Relaxed structures: VNbS4

Biaxial strain was applied to VNbS4 in the (0001) plane. Positive strain is tensile. The atoms and the rest of the lattice relaxed, so that the only stress is the imposed one.

VNbS4 (P-6m2), -2.4% biaxial strain in the (0001) plane, spin-polarized, relaxed in rVV10:
{"group": "P-6m2", "cell": {"a": 3.223, "c": 12.274}, "sites": [["Nb", "1d", "1/3", "2/3", 0.5], ["S", "2h", "1/3", "2/3", 0.1215], ["S", "2i", "2/3", "1/3", 0.3674], ["V", "1e", "2/3", "1/3", 0]]}

VNbS4 (P-6m2), -1.2% biaxial strain in the (0001) plane, spin-polarized, relaxed in rVV10:
{"group": "P-6m2", "cell": {"a": 3.262, "c": 12.217}, "sites": [["Nb", "1d", "1/3", "2/3", 0.5], ["S", "2h", "1/3", "2/3", 0.1214], ["S", "2i", "2/3", "1/3", 0.368], ["V", "1e", "2/3", "1/3", 0]]}
